Relaxed structures: Ru4GeSi3

A uniaxial stress strained Ru4GeSi3 along [0001]. Positive strain is tensile. Indices refer to the conventional cell of the ordered crystal (R3). On the cubic axes of the simpler crystal in which Si and Ge aren't told apart, [0001] is of the type <111>. The atoms and the rest of the lattice relaxed, so that the only stress is the imposed one.

Ru4GeSi3 (R3), -2.4% uniaxial strain along [0001], relaxed in r2SCAN (VASP):
{"group": "R3", "cell": {"a": 6.724, "c": 8.094}, "sites": [["Ge", "3a", 0, 0, 0.3393], ["Ru", "3a", 0, 0, 0.6348], ["Ru", "9b", 0.0041, 0.7516, 0.122], ["Si", "9b", 0.1107, 0.3932, 0.5533]]}

Ru4GeSi3 (R3), -2.4% uniaxial strain along [0001], relaxed in PBEsol (VASP):
{"group": "R3", "cell": {"a": 6.698, "c": 8.057}, "sites": [["Ge", "3a", 0, 0, 0.34], ["Ru", "3a", 0, 0, 0.6367], ["Ru", "9b", 0.0067, 0.753, 0.1214], ["Si", "9b", 0.1098, 0.3934, 0.553]]}

Ru4GeSi3 (R3), -1.2% uniaxial strain along [0001], relaxed in r2SCAN (VASP):
{"group": "R3", "cell": {"a": 6.704, "c": 8.193}, "sites": [["Ge", "3a", 0, 0, 0.3391], ["Ru", "3a", 0, 0, 0.6329], ["Ru", "9b", 0.0033, 0.751, 0.1221], ["Si", "9b", 0.1115, 0.3936, 0.5539]]}

Ru4GeSi3 (R3), -1.2% uniaxial strain along [0001], relaxed in PBEsol (VASP):
{"group": "R3", "cell": {"a": 6.678, "c": 8.156}, "sites": [["Ge", "3a", 0, 0, 0.3398], ["Ru", "3a", 0, 0, 0.6349], ["Ru", "9b", 0.006, 0.7524, 0.1215], ["Si", "9b", 0.1105, 0.3939, 0.5536]]}

Ru4GeSi3 (R3), +1.2% uniaxial strain along [0001], relaxed in r2SCAN (VASP):
{"group": "R3", "cell": {"a": 6.667, "c": 8.392}, "sites": [["Ge", "3a", 0, 0, 0.6613], ["Ru", "3a", 0, 0, 0.3704], ["Ru", "9b", 0.0832, 0.6686, 0.5445], ["Si", "9b", 0.0517, 0.2722, 0.1116]]}

Ru4GeSi3 (R3), +1.2% uniaxial strain along [0001], relaxed in PBEsol (VASP):
{"group": "R3", "cell": {"a": 6.638, "c": 8.354}, "sites": [["Ge", "3a", 0, 0, 0.6605], ["Ru", "3a", 0, 0, 0.3683], ["Ru", "9b", 0.0848, 0.6715, 0.5451], ["Si", "9b", 0.0504, 0.272, 0.1119]]}

Ru4GeSi3 (R3), +2.4% uniaxial strain along [0001], relaxed in r2SCAN (VASP):
{"group": "R3", "cell": {"a": 6.65, "c": 8.492}, "sites": [["Ge", "3a", 0, 0, 0.6614], ["Ru", "3a", 0, 0, 0.3719], ["Ru", "9b", 0.0827, 0.6681, 0.5445], ["Si", "9b", 0.0519, 0.2718, 0.1111]]}

Ru4GeSi3 (R3), +2.4% uniaxial strain along [0001], relaxed in PBEsol (VASP):
{"group": "R3", "cell": {"a": 6.62, "c": 8.453}, "sites": [["Ge", "3a", 0, 0, 0.6606], ["Ru", "3a", 0, 0, 0.3698], ["Ru", "9b", 0.0845, 0.671, 0.5452], ["Si", "9b", 0.0506, 0.2717, 0.1114]]}

Ru4GeSi3 (R3), +2.4% uniaxial strain along [0001], other dimensions held, relaxed in r2SCAN (VASP):
{"group": "R3", "cell": {"a": 6.685, "c": 8.492}, "sites": [["Ge", "3a", 0, 0, 0.6618], ["Ru", "3a", 0, 0, 0.3726], ["Ru", "9b", 0.0001, 0.7488, 0.8774], ["Si", "9b", 0.0526, 0.2724, 0.1111]]}

Ru4GeSi3 (R3), +2.4% uniaxial strain along [0001], other dimensions held, relaxed in PBEsol (VASP):
{"group": "R3", "cell": {"a": 6.658, "c": 8.453}, "sites": [["Ge", "3a", 0, 0, 0.6611], ["Ru", "3a", 0, 0, 0.3705], ["Ru", "9b", 0.0837, 0.6694, 0.5447], ["Si", "9b", 0.0513, 0.2723, 0.1114]]}
